Relaxed structures: MgZn3O4

Films of MgZn3O4 were cut with (010), (100) or (110) faces. Each has the bulk's composition, and bare surfaces. Indices refer to the conventional cell of the ordered crystal (Cmcm). On the tetragonal axes of the simpler crystal in which Mg and Zn aren't told apart, (010) is of the type {110}, (100) is of the type {110} and (110) is of the type {100}. The in-plane lattice was held at the bulk's, and all atoms relaxed.

MgZn3O4 (Cmcm), relaxed in r2SCAN:
{"group": "Cmcm", "cell": {"a": 7.796, "b": 7.785, "c": 6.505}, "sites": [["Mg", "4c", 0, 0.3223, 0.75], ["O", "8f", 0, 0.1838, 0.5016], ["O", "8g", 0.1828, 0.4996, 0.75], ["Zn", "4c", 0, 0.316, 0.25], ["Zn", "8e", 0.1805, 0, 0]]}

MgZn3O4 (Cmcm), relaxed in r2SCAN+rVV10:
{"group": "Cmcm", "cell": {"a": 7.761, "b": 7.749, "c": 6.506}, "sites": [["Mg", "4c", 0, 0.322, 0.75], ["O", "8f", 0, 0.1842, 0.5016], ["O", "8g", 0.1832, 0.4997, 0.75], ["Zn", "4c", 0, 0.3155, 0.25], ["Zn", "8e", 0.1809, 0, 0]]}

The (010) surface of MgZn3O4 (Cmcm), 7.8 Å film, relaxed in r2SCAN:
32
Lattice="6.5047 0 0 0 7.7964 0 0 0 19.7753" pbc="T T F"
Zn 4.879 0 6.47
Mg 1.626 0 6.627
O 0.875 3.898 6.669
O 2.377 3.898 6.669
O 4.879 1.498 7.938
Zn 0.058 2.505 7.9
Zn 3.194 2.505 7.9
Zn 0.058 5.291 7.9
Zn 3.194 5.291 7.9
O 4.879 6.298 7.938
O 1.626 1.357 7.966
O 1.626 6.439 7.966
Mg 4.879 0 9.302
O 0.026 3.898 9.355
O 3.226 3.898 9.355
Zn 1.626 0 9.454
Zn 4.879 3.898 10.322
O 3.278 0 10.42
O 6.479 0 10.42
Mg 1.626 3.898 10.474
O 1.626 2.4 11.837
O 4.879 2.541 11.809
O 4.879 5.255 11.809
O 1.626 5.397 11.837
Zn 3.31 1.393 11.875
Zn 6.447 1.393 11.875
Zn 3.31 6.404 11.875
Zn 6.447 6.404 11.875
O 4.128 0 13.106
O 5.629 0 13.106
Mg 4.879 3.898 13.148
Zn 1.626 3.898 13.305

The (010) surface of MgZn3O4 (Cmcm), 7.8 Å film, relaxed in PBEsol:
32
Lattice="6.497 0 0 0 7.796 0 0 0 19.7753" pbc="T T F"
Zn 4.873 0 6.468
Mg 1.624 0 6.637
O 0.879 3.898 6.659
O 2.369 3.898 6.659
O 4.873 1.502 7.914
Zn 0.058 2.509 7.893
Zn 3.191 2.509 7.893
Zn 0.058 5.287 7.893
Zn 3.191 5.287 7.893
O 4.873 6.294 7.914
O 1.624 1.361 7.981
O 1.624 6.435 7.981
Mg 4.873 0 9.296
O 0.025 3.898 9.348
O 3.224 3.898 9.348
Zn 1.624 0 9.462
Zn 4.873 3.898 10.313
O 3.273 0 10.427
O 6.472 0 10.427
Mg 1.624 3.898 10.479
O 4.873 2.537 11.794
O 4.873 5.259 11.794
Zn 3.306 1.389 11.882
Zn 6.439 1.389 11.882
O 1.624 2.396 11.861
O 1.624 5.4 11.861
Zn 3.306 6.407 11.882
Zn 6.439 6.407 11.882
O 4.128 0 13.117
O 5.618 0 13.117
Mg 4.873 3.898 13.138
Zn 1.624 3.898 13.307

The (010) surface of MgZn3O4 (Cmcm), 7.8 Å film, relaxed in r2SCAN+rVV10:
32
Lattice="6.5054 0 0 0 7.762 0 0 0 19.7753" pbc="T T F"
Zn 4.879 0 6.483
Mg 1.626 0 6.63
O 0.875 3.881 6.673
O 2.377 3.881 6.673
O 4.879 1.495 7.946
Zn 0.057 2.494 7.904
Zn 3.195 2.494 7.904
Zn 0.057 5.268 7.904
Zn 3.195 5.268 7.904
O 4.879 6.267 7.946
O 1.626 1.352 7.974
O 1.626 6.41 7.974
Mg 4.879 0 9.307
O 0.027 3.881 9.358
O 3.226 3.881 9.358
Zn 1.626 0 9.459
Zn 4.879 3.881 10.317
O 3.279 0 10.417
O 6.479 0 10.417
Mg 1.626 3.881 10.468
O 1.626 2.386 11.83
O 4.879 2.529 11.802
O 4.879 5.233 11.802
O 1.626 5.376 11.83
Zn 3.31 1.387 11.871
Zn 6.448 1.387 11.871
Zn 3.31 6.375 11.871
Zn 6.448 6.375 11.871
O 4.128 0 13.103
O 5.63 0 13.103
Mg 4.879 3.881 13.145
Zn 1.626 3.881 13.293

The (100) surface of MgZn3O4 (Cmcm), 7.8 Å film, relaxed in r2SCAN:
32
Lattice="6.5047 0 0 0 7.7855 0 0 0 19.7466" pbc="T T F"
O 1.626 0.027 6.443
O 4.879 7.759 6.443
Zn 0 3.893 6.696
Zn 3.252 3.893 6.696
Zn 1.626 1.374 7.698
Zn 4.879 6.412 7.698
Mg 4.879 1.315 7.8
Mg 1.626 6.471 7.8
O 3.264 2.468 7.925
O 6.493 2.468 7.925
O 0.011 5.317 7.925
O 3.241 5.317 7.925
O 4.879 0.006 9.322
O 1.626 7.78 9.322
Zn 0 3.893 9.429
Zn 3.252 3.893 9.429
Zn 0 0 10.318
Zn 3.252 0 10.318
O 1.626 3.887 10.424
O 4.879 3.898 10.424
O 0.011 1.424 11.821
O 3.241 1.424 11.821
O 3.264 6.361 11.821
O 6.493 6.361 11.821
Mg 1.626 2.578 11.946
Mg 4.879 5.207 11.946
Zn 4.879 2.519 12.048
Zn 1.626 5.266 12.048
Zn 0 0 13.05
Zn 3.252 0 13.05
O 1.626 3.92 13.304
O 4.879 3.866 13.304

The (100) surface of MgZn3O4 (Cmcm), 7.8 Å film, relaxed in PBEsol:
32
Lattice="6.497 0 0 0 7.7973 0 0 0 19.7466" pbc="T T F"
O 1.624 0.029 6.434
O 4.873 7.768 6.434
Zn 0 3.899 6.705
Zn 3.249 3.899 6.705
Zn 1.624 1.375 7.686
Zn 4.873 6.422 7.686
Mg 4.873 1.313 7.802
Mg 1.624 6.484 7.802
O 3.254 2.47 7.928
O 6.491 2.47 7.928
O 0.006 5.327 7.928
O 3.243 5.327 7.928
O 1.624 0.005 9.323
O 4.873 7.792 9.323
Zn 0 3.899 9.429
Zn 3.249 3.899 9.429
Zn 0 0 10.318
Zn 3.249 0 10.318
O 1.624 3.904 10.424
O 4.873 3.893 10.424
O 0.006 1.428 11.818
O 3.243 1.428 11.818
O 3.254 6.369 11.818
O 6.491 6.369 11.818
Mg 1.624 2.586 11.945
Mg 4.873 5.212 11.945
Zn 4.873 2.524 12.061
Zn 1.624 5.274 12.061
Zn 0 0 13.041
Zn 3.249 0 13.041
O 1.624 3.928 13.313
O 4.873 3.869 13.313

The (100) surface of MgZn3O4 (Cmcm), 7.8 Å film, relaxed in r2SCAN+rVV10:
32
Lattice="6.5054 0 0 0 7.7494 0 0 0 19.7466" pbc="T T F"
O 1.626 0.029 6.446
O 4.879 7.721 6.446
Zn 0 3.875 6.702
Zn 3.253 3.875 6.702
Zn 1.626 1.37 7.709
Zn 4.879 6.38 7.709
Mg 4.879 1.311 7.805
Mg 1.626 6.439 7.805
O 3.264 2.455 7.937
O 6.494 2.455 7.937
O 0.012 5.294 7.937
O 3.241 5.294 7.937
O 4.879 0.003 9.322
O 1.626 7.747 9.322
Zn 0 3.875 9.435
Zn 3.253 3.875 9.435
Zn 0 0 10.312
Zn 3.253 0 10.312
O 1.626 3.872 10.424
O 4.879 3.877 10.424
O 0.012 1.419 11.809
O 3.241 1.419 11.809
O 3.264 6.33 11.809
O 6.494 6.33 11.809
Mg 1.626 2.564 11.941
Mg 4.879 5.185 11.941
Zn 4.879 2.505 12.038
Zn 1.626 5.244 12.038
Zn 0 0 13.044
Zn 3.253 0 13.044
O 4.879 3.846 13.301
O 1.626 3.903 13.301

The (110) surface of MgZn3O4 (Cmcm), 11.0 Å film, relaxed in r2SCAN:
32
Lattice="6.5047 0 0 0 5.509 0 0 0 22.0661" pbc="T T F"
O 1.626 1.763 6.669
O 4.879 1.753 6.656
Mg 4.879 3.608 6.833
Zn 1.626 3.589 6.949
Zn 3.258 0.982 7.242
Zn 6.499 0.982 7.242
O 3.256 4.496 7.288
O 6.501 4.496 7.288
O 0.013 1.007 9.34
O 3.24 1.007 9.34
Zn 0.001 4.568 9.347
Zn 3.251 4.568 9.347
Zn 4.879 1.742 10.006
O 1.626 3.749 10.008
O 4.879 3.751 10.008
Mg 1.626 1.781 10.057
Mg 4.879 3.731 12.01
O 1.626 1.76 12.058
O 4.879 1.762 12.059
Zn 1.626 3.77 12.06
Zn 3.253 0.944 12.719
Zn 6.504 0.944 12.719
O 3.265 4.505 12.726
O 6.492 4.505 12.726
O 0.003 1.015 14.778
O 3.249 1.015 14.778
Zn 0.006 4.53 14.824
Zn 3.247 4.53 14.824
Zn 4.879 1.923 15.117
Mg 1.626 1.903 15.233
O 4.879 3.749 15.397
O 1.626 3.759 15.41

The (110) surface of MgZn3O4 (Cmcm), 11.0 Å film, relaxed in PBEsol:
32
Lattice="6.497 0 0 0 5.513 0 0 0 22.0661" pbc="T T F"
O 4.873 1.734 6.637
O 1.624 1.752 6.65
Mg 4.873 3.592 6.864
Zn 1.624 3.572 6.959
Zn 3.253 0.974 7.233
Zn 6.492 0.974 7.233
O 0.005 4.495 7.291
O 3.244 4.495 7.291
O 0.011 1.005 9.329
O 3.237 1.005 9.329
Zn 0.005 4.572 9.348
Zn 3.244 4.572 9.348
Zn 4.873 1.738 9.996
O 4.873 3.748 9.996
O 1.624 3.758 10.022
Mg 1.624 1.782 10.06
O 4.873 1.758 12.044
Mg 4.873 3.733 12.006
O 1.624 1.768 12.07
Zn 1.624 3.777 12.07
Zn 3.253 0.944 12.719
Zn 6.492 0.944 12.719
O 3.26 4.511 12.737
O 6.486 4.511 12.737
O 3.253 1.02 14.775
O 6.492 1.02 14.775
Zn 0.005 4.541 14.833
Zn 3.244 4.541 14.833
Zn 4.873 1.944 15.107
Mg 1.624 1.924 15.202
O 1.624 3.782 15.429
O 4.873 3.763 15.416

The (110) surface of MgZn3O4 (Cmcm), 11.0 Å film, relaxed in r2SCAN+rVV10:
32
Lattice="6.5054 0 0 0 5.4841 0 0 0 22.0661" pbc="T T F"
O 4.879 1.741 6.66
O 1.626 1.753 6.685
Mg 4.879 3.596 6.832
Zn 1.626 3.576 6.972
Zn 3.26 0.982 7.257
Zn 6.498 0.982 7.257
O 3.258 4.474 7.302
O 6.5 4.474 7.302
O 0.011 1.007 9.346
O 3.241 1.007 9.346
Zn 3.255 4.545 9.355
Zn 6.504 4.545 9.355
Zn 4.879 1.733 10.012
O 1.626 3.737 10.007
O 4.879 3.738 10.017
Mg 1.626 1.772 10.055
O 1.626 1.749 12.05
Mg 4.879 3.715 12.011
O 4.879 1.75 12.059
Zn 1.626 3.754 12.054
Zn 0.002 0.941 12.711
Zn 3.251 0.941 12.711
O 3.264 4.479 12.72
O 6.494 4.479 12.72
O 0.006 1.012 14.764
O 3.247 1.012 14.764
Zn 0.007 4.504 14.809
Zn 3.246 4.504 14.809
Zn 4.879 1.911 15.094
Mg 1.626 1.891 15.234
O 1.626 3.746 15.406
O 4.879 3.734 15.382
